Relaxed structures: Ni7Cu2

One point defect at a time was put into Ni7Cu2: Ni vacancy (13-fold site); Ni vacancy (12-fold site); Ni-on-Cu antisite. The perfect cell has 27 atoms. Its lattice was held, and the atoms relaxed.

Ni7Cu2 (P-62m), spin-polarized, relaxed in r2SCAN:
{"group": "P-62m", "cell": {"a": 6.815, "c": 2.422}, "sites": [["Cu", "2d", "1/3", "2/3", 0.5], ["Ni", "1a", 0, 0, 0], ["Ni", "3f", 0, 0.6444, 0], ["Ni", "3g", 0, 0.3033, 0.5]]}

A neutral Ni vacancy (13-fold site) in Ni7Cu2 (P-62m), 27-atom cell, spin-polarized, relaxed in r2SCAN:
{"group": "Amm2", "cell": {"a": 7.265, "b": 11.803, "c": 6.815}, "sites": [["Cu", "4e", 0.5, 0.1657, 0.4991], ["Cu", "8f", 0.1648, 0.1622, 0.4967], ["Ni", "2a", 0, 0, 0.0105], ["Ni", "2b", 0.5, 0, 0.698], ["Ni", "4c", 0.1662, 0, 0.704], ["Ni", "4c", 0.3295, 0, 0.3538], ["Ni", "4c", 0.3324, 0, 0.0041], ["Ni", "4d", 0, 0.1784, 0.8217], ["Ni", "4e", 0.5, 0.1523, 0.1514], ["Ni", "8f", 0.167, 0.1548, 0.1486], ["Ni", "8f", 0.3333, 0.1781, 0.8213]]}

A neutral Ni vacancy (13-fold site) in Ni7Cu2 (P-62m), 27-atom cell, spin-polarized, relaxed in PBEsol:
{"group": "Amm2", "cell": {"a": 7.257, "b": 11.719, "c": 6.766}, "sites": [["Cu", "4e", 0.5, 0.1658, 0.4991], ["Cu", "8f", 0.1647, 0.1621, 0.4967], ["Ni", "2a", 0, 0, 0.014], ["Ni", "2b", 0.5, 0, 0.6978], ["Ni", "4c", 0.1661, 0, 0.7048], ["Ni", "4c", 0.3287, 0, 0.3545], ["Ni", "4c", 0.3325, 0, 0.0035], ["Ni", "4d", 0, 0.1785, 0.8214], ["Ni", "4e", 0.5, 0.1523, 0.1514], ["Ni", "8f", 0.1669, 0.1552, 0.1486], ["Ni", "8f", 0.3332, 0.1789, 0.8202]]}

A neutral Ni vacancy (12-fold site) in Ni7Cu2 (P-62m), 27-atom cell, spin-polarized, relaxed in r2SCAN:
{"group": "Amm2", "cell": {"a": 7.265, "b": 11.803, "c": 6.815}, "sites": [["Cu", "4d", 0, 0.1491, 0.5181], ["Cu", "8f", 0.3323, 0.1655, 0.5004], ["Ni", "2b", 0.5, 0, 0.3534], ["Ni", "2b", 0.5, 0, 0.9947], ["Ni", "4c", 0.16, 0, 0.9909], ["Ni", "4c", 0.1698, 0, 0.3429], ["Ni", "4c", 0.3232, 0, 0.6949], ["Ni", "4d", 0, 0.1559, 0.1535], ["Ni", "4e", 0.5, 0.1774, 0.8208], ["Ni", "8f", 0.1651, 0.1827, 0.8295], ["Ni", "8f", 0.334, 0.1509, 0.1484]]}

A neutral Ni vacancy (12-fold site) in Ni7Cu2 (P-62m), 27-atom cell, spin-polarized, relaxed in PBEsol:
{"group": "Amm2", "cell": {"a": 7.257, "b": 11.719, "c": 6.766}, "sites": [["Cu", "4e", 0.5, 0.1468, 0.521], ["Cu", "8f", 0.1678, 0.1654, 0.5003], ["Ni", "2a", 0, 0, 0.355], ["Ni", "2a", 0, 0, 0.9944], ["Ni", "4c", 0.1757, 0, 0.6943], ["Ni", "4c", 0.3303, 0, 0.3416], ["Ni", "4c", 0.3404, 0, 0.989], ["Ni", "4d", 0, 0.1786, 0.8196], ["Ni", "4e", 0.5, 0.1563, 0.1541], ["Ni", "8f", 0.166, 0.151, 0.1488], ["Ni", "8f", 0.3346, 0.1835, 0.8296]]}

A neutral Ni-on-Cu antisite in Ni7Cu2 (P-62m), 27-atom cell, spin-polarized, relaxed in r2SCAN:
{"group": "P-6", "cell": {"a": 6.815, "c": 7.265}, "sites": [["Cu", "1c", "1/3", "2/3", 0], ["Cu", "2g", 0, 0, 0.3335], ["Cu", "2h", "1/3", "2/3", 0.3327], ["Ni", "1a", 0, 0, 0], ["Ni", "1f", "2/3", "1/3", 0.5], ["Ni", "2i", "2/3", "1/3", 0.1658], ["Ni", "3j", 0.3601, 0.3312, 0], ["Ni", "3k", 0.0226, 0.3347, 0.5], ["Ni", "6l", 0.0223, 0.3303, 0.1663], ["Ni", "6l", 0.3641, 0.334, 0.3334]]}

A neutral Ni-on-Cu antisite in Ni7Cu2 (P-62m), 27-atom cell, spin-polarized, relaxed in PBEsol:
{"group": "P-6", "cell": {"a": 6.766, "c": 7.257}, "sites": [["Cu", "1c", "1/3", "2/3", 0], ["Cu", "2g", 0, 0, 0.3338], ["Cu", "2h", "1/3", "2/3", 0.3328], ["Ni", "1a", 0, 0, 0], ["Ni", "1f", "2/3", "1/3", 0.5], ["Ni", "2i", "2/3", "1/3", 0.1659], ["Ni", "3j", 0.3599, 0.3313, 0], ["Ni", "3k", 0.0239, 0.334, 0.5], ["Ni", "6l", 0.023, 0.3303, 0.1658], ["Ni", "6l", 0.3637, 0.3341, 0.3335]]}
